Relaxed structures: Ru2FeAl

In Ru2FeAl, one Ru atom in 16 was replaced by Mn, Ir or Au. All runs used one cell of 32 atoms, in which the atoms and the lattice relaxed.

Ru2FeAl (R-3m), spin-polarized, relaxed in PBEsol:
{"group": "R-3m", "cell": {"a": 4.173, "c": 10.222}, "sites": [["Al", "3b", 0, 0, 0.5], ["Fe", "3a", 0, 0, 0], ["Ru", "6c", 0, 0, 0.2496]]}

Ru2FeAl (R-3m), spin-polarized, relaxed in HSE06:
{"group": "R-3m", "cell": {"a": 4.195, "c": 10.313}, "sites": [["Al", "3b", 0, 0, 0.5], ["Fe", "3a", 0, 0, 0], ["Ru", "6c", 0, 0, 0.2501]]}

Mn substituting for Ru in Ru2FeAl (R-3m), 1 in 16, spin-polarized, relaxed in PBEsol:
{"group": "R3m", "cell": {"a": 8.329, "c": 20.423}, "sites": [["Al", "3a", 0, 0, 0.2494], ["Al", "3a", 0, 0, 0.7502], ["Al", "9b", 0.167, 0.3341, 0.0836], ["Al", "9b", 0.1674, 0.3349, 0.5833], ["Fe", "3a", 0, 0, 0.0004], ["Fe", "3a", 0, 0, 0.5], ["Fe", "9b", 0.1667, 0.3334, 0.3335], ["Fe", "9b", 0.1697, 0.3395, 0.8328], ["Mn", "3a", 0, 0, 0.1232], ["Ru", "3a", 0, 0, 0.3749], ["Ru", "3a", 0, 0, 0.6248], ["Ru", "3a", 0, 0, 0.8745], ["Ru", "9b", 0.0001, 0.5001, 0.625], ["Ru", "9b", 0.0014, 0.5007, 0.875], ["Ru", "9b", 0.1667, 0.3335, 0.4584], ["Ru", "9b", 0.1677, 0.3353, 0.7093]]}

Mn substituting for Ru in Ru2FeAl (R-3m), 1 in 16, spin-polarized, relaxed in HSE06 (doubtful):
{"group": "R3m", "cell": {"a": 8.41, "c": 20.68}, "sites": [["Al", "3a", 0, 0, 0.2526], ["Al", "3a", 0, 0, 0.7495], ["Al", "9b", 0.001, 0.5005, 0.2501], ["Al", "9b", 0.1719, 0.3437, 0.0825], ["Fe", "3a", 0, 0, 0.5006], ["Fe", "3a", 0, 0, 0.9965], ["Fe", "9b", 0.0059, 0.503, 0.5009], ["Fe", "9b", 0.1669, 0.3338, 0.3333], ["Mn", "3a", 0, 0, 0.1235], ["Ru", "3a", 0, 0, 0.3748], ["Ru", "3a", 0, 0, 0.6248], ["Ru", "3a", 0, 0, 0.8743], ["Ru", "9b", 0.0007, 0.5003, 0.6251], ["Ru", "9b", 0.006, 0.503, 0.874], ["Ru", "9b", 0.167, 0.3339, 0.4585], ["Ru", "9b", 0.1695, 0.3391, 0.71]]}

Ir substituting for Ru in Ru2FeAl (R-3m), 1 in 16, spin-polarized, relaxed in PBEsol:
{"group": "R3m", "cell": {"a": 8.351, "c": 20.464}, "sites": [["Al", "3a", 0, 0, 0.2502], ["Al", "3a", 0, 0, 0.7496], ["Al", "9b", 0.0008, 0.5004, 0.2501], ["Al", "9b", 0.1668, 0.3335, 0.0833], ["Fe", "3a", 0, 0, 0.5], ["Fe", "3a", 0, 0, 0.9988], ["Fe", "9b", 0.0033, 0.5017, 0.5004], ["Fe", "9b", 0.1667, 0.3334, 0.3333], ["Ir", "3a", 0, 0, 0.125], ["Ru", "3a", 0, 0, 0.3753], ["Ru", "3a", 0, 0, 0.6247], ["Ru", "3a", 0, 0, 0.8752], ["Ru", "9b", 0.0002, 0.5001, 0.1247], ["Ru", "9b", 0.0005, 0.5003, 0.8751], ["Ru", "9b", 0.1667, 0.3335, 0.9581], ["Ru", "9b", 0.167, 0.334, 0.7087]]}

Au substituting for Ru in Ru2FeAl (R-3m), 1 in 16, spin-polarized, relaxed in PBEsol:
{"group": "R3m", "cell": {"a": 8.375, "c": 20.518}, "sites": [["Al", "3a", 0, 0, 0.2524], ["Al", "3a", 0, 0, 0.7496], ["Al", "9b", 0.0013, 0.5007, 0.25], ["Al", "9b", 0.1693, 0.3386, 0.0826], ["Au", "3a", 0, 0, 0.1254], ["Fe", "3a", 0, 0, 0.5004], ["Fe", "3a", 0, 0, 0.9972], ["Fe", "9b", 0.009, 0.5045, 0.501], ["Fe", "9b", 0.1667, 0.3334, 0.3332], ["Ru", "3a", 0, 0, 0.3757], ["Ru", "3a", 0, 0, 0.6247], ["Ru", "3a", 0, 0, 0.8752], ["Ru", "9b", 0, 0.5, 0.3753], ["Ru", "9b", 0.0004, 0.5002, 0.6245], ["Ru", "9b", 0.0005, 0.5002, 0.8752], ["Ru", "9b", 0.1669, 0.3337, 0.458]]}

Au substituting for Ru in Ru2FeAl (R-3m), 1 in 16, spin-polarized, relaxed in HSE06:
{"group": "R3m", "cell": {"a": 8.424, "c": 20.714}, "sites": [["Al", "3a", 0, 0, 0.2539], ["Al", "3a", 0, 0, 0.7491], ["Al", "9b", 0.0026, 0.5013, 0.2501], ["Al", "9b", 0.1711, 0.3422, 0.0821], ["Au", "3a", 0, 0, 0.1254], ["Fe", "3a", 0, 0, 0.5005], ["Fe", "3a", 0, 0, 0.9968], ["Fe", "9b", 0.011, 0.5055, 0.5011], ["Fe", "9b", 0.1669, 0.3338, 0.3332], ["Ru", "3a", 0, 0, 0.3752], ["Ru", "3a", 0, 0, 0.6249], ["Ru", "3a", 0, 0, 0.8751], ["Ru", "9b", 0.0002, 0.5001, 0.6249], ["Ru", "9b", 0.0031, 0.5015, 0.8743], ["Ru", "9b", 0.1668, 0.3335, 0.4582], ["Ru", "9b", 0.1679, 0.3358, 0.709]]}
